Relaxed structures: AgCuPO4

One point defect at a time was put into AgCuPO4: Ag-on-P antisite; Cu vacancy; Ag vacancy. The perfect cell has 28 atoms. Its lattice was held, and the atoms relaxed.

AgCuPO4 (P21/c), relaxed in r2SCAN (VASP):
{"group": "P2_1/c", "cell": {"a": 7.79, "b": 5.58, "c": 7.603, "beta": 99.02}, "sites": [["Ag", "4e", 0.0713, 0.1206, 0.809], ["Cu", "4e", 0.4074, 0.1226, 0.1435], ["O", "4e", 0.1025, 0.7472, 0.4887], ["O", "4e", 0.2689, 0.0124, 0.315], ["O", "4e", 0.3074, 0.0545, 0.6522], ["O", "4e", 0.4281, 0.6932, 0.5179], ["P", "4e", 0.2739, 0.6205, 0.9919]]}

AgCuPO4 (P21/c), relaxed in PBEsol (VASP):
{"group": "P2_1/c", "cell": {"a": 7.797, "b": 5.521, "c": 7.639, "beta": 97.4}, "sites": [["Ag", "4e", 0.0651, 0.1253, 0.8039], ["Cu", "4e", 0.4055, 0.123, 0.1437], ["O", "4e", 0.1016, 0.7362, 0.4919], ["O", "4e", 0.2669, 0.0124, 0.3167], ["O", "4e", 0.2961, 0.0572, 0.6538], ["O", "4e", 0.4304, 0.6959, 0.5199], ["P", "4e", 0.2717, 0.6223, 0.994]]}

A neutral Ag-on-P antisite in AgCuPO4 (P21/c), 28-atom cell, spin-polarized, relaxed in r2SCAN (VASP):
28
Lattice="0 5.5804 0 -1.1398 0 7.5167 7.7895 0 -0.0536" pbc="T T T"
O 3.204 4.5 0.067
O 7.424 1.01 0.481
Cu 2.963 0.646 0.938
O 2.367 2.443 1.105
Ag 6.732 4.79 1.2
O 5.818 3.034 1.894
O 1.638 0.257 2.264
Ag 0.117 2.225 2.27
O 4.978 5.327 2.691
Cu 4.331 3.505 2.844
O 0.206 4.216 3.539
P 1.535 4.985 3.536
O 2.666 3.964 3.621
O 3.97 1.746 3.705
P 5.108 0.69 3.91
O 6.474 1.338 4.022
O 1.583 0.363 4.77
Cu 2.628 2.022 5.084
Ag 6.476 3.513 5.095
O 4.888 5.524 5.248
O 3.819 3.245 5.853
O 1.128 2.683 6.06
Ag -0.303 0.625 6.197
Cu 3.472 4.948 6.366
Ag 4.956 2.223 7.131
O 3.216 0.965 7.253
P 0.984 3.367 7.425
O -0.42 3.973 7.43

A neutral Cu vacancy in AgCuPO4 (P21/c), 28-atom cell, spin-polarized, relaxed in r2SCAN (VASP):
27
Lattice="0 5.5804 0 -1.1398 0 7.5167 7.7895 0 -0.0536" pbc="T T T"
O 4.489 1.203 0.034
P 5.697 2.166 0.028
O 3.213 4.492 0.141
O 1.903 2.599 1.16
Cu 3.189 0.632 1.344
Ag 6.985 4.962 1.287
O 5.754 2.902 1.399
O 1.671 0.117 2.432
Ag 0.275 1.999 2.518
Cu 4.35 3.356 2.645
O 5.341 5.04 2.738
O 4.002 1.493 3.022
O 0.274 4.005 3.572
P 5.099 0.64 3.722
O 2.844 3.845 3.687
P 1.628 4.751 3.679
O 6.402 1.447 3.899
O 1.666 5.545 5.012
O 4.676 0.088 5.073
Ag 6.384 3.643 5.121
Ag -0.113 0.824 6.133
Cu 3.258 4.876 6.133
O 0.936 2.798 6.159
O 4.479 3.218 6.42
O 5.869 1.346 7.446
O -0.428 4.486 7.393
P 0.821 3.548 7.469

A neutral Cu vacancy in AgCuPO4 (P21/c), 28-atom cell, spin-polarized, relaxed in PBEsol (VASP) (doubtful):
27
Lattice="0 5.5212 0 -1.0362 0 7.5689 7.7966 0 0.0545" pbc="T T T"
P 1.96 3.483 0.02
O 4.471 1.257 0.098
P 5.706 2.177 0.08
O 3.23 4.438 0.166
O 1.918 2.593 1.281
Cu 3.247 0.58 1.397
O 5.775 2.968 1.447
Ag 7.096 4.93 1.477
Ag 0.194 1.946 2.447
O 1.752 0.052 2.493
Cu 4.378 3.334 2.721
O 5.424 4.976 2.833
O 4.034 1.481 3.038
O 0.335 3.914 3.679
P 5.135 0.658 3.809
P 1.687 4.67 3.769
O 2.962 3.805 3.888
O 6.431 1.489 3.986
O 1.712 5.475 5.127
O 4.692 0.144 5.171
Ag 6.54 3.643 5.323
Ag -0.105 0.814 6.104
Cu 3.275 4.683 6.108
O 1.063 2.7 6.286
O 4.617 3.225 6.487
O -0.341 4.413 7.471
O 5.994 1.368 7.56

A neutral Ag vacancy in AgCuPO4 (P21/c), 28-atom cell, relaxed in r2SCAN (VASP):
27
Lattice="0 5.5804 0 -1.1398 0 7.5167 7.7895 0 -0.0536" pbc="T T T"
O 6.947 1.286 0.06
P 5.67 2.111 0.064
O 3.296 4.558 0.067
Cu 2.969 0.72 0.998
O 2.358 2.532 1.144
O 5.474 2.846 1.383
Ag 7.109 5.045 1.522
O 1.753 0.029 2.298
Cu 4.141 3.468 2.601
O 5.019 5.248 2.601
O 3.883 1.676 3.617
O 0.203 4.241 3.631
P 1.559 4.929 3.646
P 5.07 0.655 3.812
O 6.386 1.397 3.845
O 2.719 3.869 3.869
Cu 2.396 2.116 4.775
O 1.646 0.329 4.855
Ag 6.481 3.411 5.073
O 4.909 5.442 5.121
Ag -0.391 0.636 6.065
O 1.146 2.725 6.107
O 4.527 3.117 6.388
Cu 3.659 4.893 6.432
O 3.321 1.11 7.323
O -0.335 4.176 7.45
P 1.013 3.465 7.453

A neutral Ag vacancy in AgCuPO4 (P21/c), 28-atom cell, relaxed in PBEsol (VASP):
27
Lattice="0 5.5212 0 -1.0362 0 7.5689 7.7966 0 0.0545" pbc="T T T"
O 6.94 1.159 0.135
P 5.689 2.058 0.136
O 3.331 4.49 0.132
Cu 2.962 0.717 1.018
O 2.257 2.475 1.167
O 5.508 2.769 1.475
Ag 7.191 5.024 1.692
O 1.79 0.05 2.358
Cu 4.235 3.437 2.727
O 5.14 5.2 2.673
O 0.223 4.164 3.631
O 3.937 1.662 3.721
P 1.59 4.873 3.704
P 5.153 0.66 3.909
O 2.769 3.832 3.949
O 6.468 1.428 3.968
O 1.608 0.333 4.93
Cu 2.441 2.09 4.87
Ag 6.601 3.394 5.221
O 4.995 5.341 5.201
Ag -0.353 0.624 6.082
O 1.177 2.736 6.162
O 4.74 3.087 6.523
Cu 3.79 4.822 6.553
O 3.397 1.117 7.382
P 1.095 3.446 7.544
O -0.23 4.233 7.559
